Relaxed structures: Cd2Zn3S3Se2

In Cd2Zn3S3Se2, one S atom in 9 (next to 4 Zn) was replaced by P or As. All runs used one cell of 30 atoms, in which the atoms and the lattice relaxed.

Cd2Zn3S3Se2 (Cm), relaxed in PBE (GPAW):
{"group": "Cm", "cell": {"a": 7.005, "b": 4.044, "c": 16.9, "beta": 97.95}, "sites": [["Cd", "2a", 0.0051, 0, 0.0154], ["Cd", "2a", 0.3633, 0.5, 0.5899], ["S", "2a", 0.0107, 0.5, 0.5323], ["S", "2a", 0.0562, 0, 0.1673], ["S", "2a", 0.2834, 0.5, 0.35], ["Se", "2a", 0.3154, 0, 0.9464], ["Se", "2a", 0.4159, 0.5, 0.7488], ["Zn", "2a", 0.2367, 0.5, 0.2092], ["Zn", "2a", 0.266, 0, 0.799], ["Zn", "2a", 0.464, 0, 0.3918]]}

P substituting for S (next to 4 Zn) in Cd2Zn3S3Se2 (Cm), 1 in 9, spin-polarized, relaxed in PBE (GPAW):
30
Lattice="-0.0009 7.0013 -0.0019 -6.0647 3.5014 -0.0037 -2.0139 1.1627 16.7722" pbc="T T T"
Cd -2.015 3.497 0.286
Cd -4.044 7.012 0.28
Cd -6.074 10.498 0.278
S -2.004 3.49 2.796
S -4.04 7.016 2.791
S -6.076 10.492 2.789
Zn -6.061 8.167 3.541
Zn -2.019 8.165 3.542
Zn -4.042 4.667 3.556
P -4.039 4.666 5.883
S -6.061 8.167 5.886
S -2.019 8.165 5.887
Zn -4.037 2.385 6.535
Zn -6.016 5.807 6.531
Zn -2.063 5.805 6.535
S -6.072 5.839 8.933
S -2.007 5.839 8.936
S -4.04 9.32 8.934
Cd -4.04 4.666 9.842
Cd -2.018 1.165 9.88
Cd -6.062 8.167 9.877
Se -4.04 4.666 12.541
Se -2.018 1.165 12.565
Se -6.062 8.167 12.561
Zn -6.056 3.503 13.382
Zn -2.024 3.502 13.383
Zn -4.041 6.994 13.382
Se -6.056 3.506 15.862
Se -2.01 3.494 15.864
Se -4.043 6.993 15.862

As substituting for S (next to 4 Zn) in Cd2Zn3S3Se2 (Cm), 1 in 9, spin-polarized, relaxed in PBE (GPAW):
30
Lattice="-0.0012 7.0286 -0.002 -6.0886 3.5153 -0.0041 -2.0211 1.1669 16.7821" pbc="T T T"
Cd -2.018 3.508 0.265
Cd -4.061 7.045 0.253
Cd -6.104 10.537 0.25
S -2.007 3.502 2.785
S -4.057 7.05 2.775
S -6.106 10.531 2.773
Zn -4.061 4.687 3.474
Zn -6.085 8.2 3.525
Zn -2.028 8.197 3.527
As -4.055 4.684 5.903
S -6.084 8.2 5.879
S -2.027 8.196 5.881
Zn -6.111 5.871 6.563
Zn -1.999 5.867 6.57
Zn -4.053 9.34 6.568
S -6.106 5.868 8.958
S -2.003 5.867 8.963
S -4.055 9.344 8.961
Cd -4.055 4.684 9.836
Cd -2.025 1.17 9.917
Cd -6.085 8.198 9.913
Se -4.054 4.683 12.541
Se -2.025 1.169 12.591
Se -6.085 8.199 12.587
Zn -6.073 3.519 13.392
Zn -2.037 3.518 13.394
Zn -4.056 7.014 13.392
Se -6.078 3.525 15.872
Se -2.016 3.507 15.873
Se -4.063 7.016 15.872
